Relaxed structures: Ba2LuAsO6

In Ba2LuAsO6, a fraction x of the Ba atoms was replaced by Sr. Every composition used one cell of 10 atoms with 2 of these sites, and the atoms and the lattice relaxed.

Ba2LuAsO6 (Fm-3m), relaxed in BLYP (our DFT code):
{"group": "Fm-3m", "cell": {"a": 8.312}, "sites": [["As", "4b", 0, 0, 0.5], ["Ba", "8c", 0.25, 0.25, 0.25], ["Lu", "4a", 0, 0, 0], ["O", "24e", 0, 0, 0.2694]]}

Ba2LuAsO6 (Fm-3m), relaxed in mBEEF (VASP):
{"group": "Fm-3m", "cell": {"a": 8.162}, "sites": [["As", "4b", 0, 0, 0.5], ["Ba", "8c", 0.25, 0.25, 0.25], ["Lu", "4a", 0, 0, 0], ["O", "24e", 0, 0, 0.271]]}

Ba2LuAsO6 (Fm-3m), relaxed in AM05 (SIESTA):
{"group": "Fm-3m", "cell": {"a": 8.154}, "sites": [["As", "4b", 0, 0, 0.5], ["Ba", "8c", 0.25, 0.25, 0.25], ["Lu", "4a", 0, 0, 0], ["O", "24e", 0, 0, 0.2674]]}

BaSrLuAsO6 (F-43m), relaxed in PBEsol (VASP):
{"group": "F-43m", "cell": {"a": 8.043}, "sites": [["As", "4b", 0, 0, 0.5], ["Ba", "4d", 0.25, 0.25, 0.75], ["Lu", "4a", 0, 0, 0], ["O", "24f", 0, 0, 0.269], ["Sr", "4c", 0.25, 0.25, 0.25]]}

BaSrLuAsO6 (F-43m), relaxed in BLYP (our DFT code):
{"group": "F-43m", "cell": {"a": 8.226}, "sites": [["As", "4b", 0, 0, 0.5], ["Ba", "4c", 0.25, 0.25, 0.25], ["Lu", "4a", 0, 0, 0], ["O", "24f", 0, 0, 0.2691], ["Sr", "4d", 0.25, 0.25, 0.75]]}

BaSrLuAsO6 (F-43m), relaxed in mBEEF (VASP):
{"group": "F-43m", "cell": {"a": 8.083}, "sites": [["As", "4b", 0, 0, 0.5], ["Ba", "4c", 0.25, 0.25, 0.25], ["Lu", "4a", 0, 0, 0], ["O", "24f", 0, 0, 0.2707], ["Sr", "4d", 0.25, 0.25, 0.75]]}

BaSrLuAsO6 (F-43m), relaxed in AM05 (SIESTA):
{"group": "F-43m", "cell": {"a": 8.078}, "sites": [["As", "4b", 0, 0, 0.5], ["Ba", "4c", 0.25, 0.25, 0.25], ["Lu", "4a", 0, 0, 0], ["O", "24f", 0, 0, 0.2672], ["Sr", "4d", 0.25, 0.25, 0.75]]}

Sr2LuAsO6 (Fm-3m), relaxed in PBEsol (VASP):
{"group": "Fm-3m", "cell": {"a": 7.97}, "sites": [["As", "4b", 0, 0, 0.5], ["Lu", "4a", 0, 0, 0], ["O", "24e", 0, 0, 0.2687], ["Sr", "8c", 0.25, 0.25, 0.25]]}

Sr2LuAsO6 (Fm-3m), relaxed in BLYP (our DFT code):
{"group": "Fm-3m", "cell": {"a": 8.135}, "sites": [["As", "4b", 0, 0, 0.5], ["Lu", "4a", 0, 0, 0], ["O", "24e", 0, 0, 0.2688], ["Sr", "8c", 0.25, 0.25, 0.25]]}

Sr2LuAsO6 (Fm-3m), relaxed in mBEEF (VASP):
{"group": "Fm-3m", "cell": {"a": 7.997}, "sites": [["As", "4b", 0, 0, 0.5], ["Lu", "4a", 0, 0, 0], ["O", "24e", 0, 0, 0.2703], ["Sr", "8c", 0.25, 0.25, 0.25]]}

Sr2LuAsO6 (Fm-3m), relaxed in AM05 (SIESTA):
{"group": "Fm-3m", "cell": {"a": 7.997}, "sites": [["As", "4b", 0, 0, 0.5], ["Lu", "4a", 0, 0, 0], ["O", "24e", 0, 0, 0.267], ["Sr", "8c", 0.25, 0.25, 0.25]]}
